Relaxed structures: B2NP

Biaxial strain was applied to B2NP in the (0001) plane. Positive strain is tensile. Indices refer to the conventional cell of the ordered crystal (R3m). The atoms and the rest of the lattice relaxed, so that the only stress is the imposed one.

B2NP (R3m), -0.8% biaxial strain in the (0001) plane, relaxed in LDA (VASP):
{"group": "R3m", "cell": {"a": 2.853, "c": 14.37}, "sites": [["B", "3a", 0, 0, 0.0109], ["B", "3a", 0, 0, 0.4864], ["N", "3a", 0, 0, 0.3776], ["P", "3a", 0, 0, 0.875]]}

B2NP (R3m), -1.6% biaxial strain in the (0001) plane, relaxed in LDA (VASP):
{"group": "R3m", "cell": {"a": 2.83, "c": 14.405}, "sites": [["B", "3a", 0, 0, 0.5139], ["B", "3a", 0, 0, 0.989], ["N", "3a", 0, 0, 0.6224], ["P", "3a", 0, 0, 0.1247]]}

B2NP (R3m), -2.4% biaxial strain in the (0001) plane, relaxed in LDA (VASP):
{"group": "R3m", "cell": {"a": 2.807, "c": 14.446}, "sites": [["B", "3a", 0, 0, 0.0112], ["B", "3a", 0, 0, 0.4856], ["N", "3a", 0, 0, 0.3776], ["P", "3a", 0, 0, 0.8756]]}

B2NP (R3m), -2.4% biaxial strain in the (0001) plane, other dimensions held, relaxed in LDA (VASP):
{"group": "R3m", "cell": {"a": 2.807, "c": 14.338}, "sites": [["B", "3a", 0, 0, 0.0111], ["B", "3a", 0, 0, 0.4858], ["N", "3a", 0, 0, 0.3775], ["P", "3a", 0, 0, 0.8756]]}
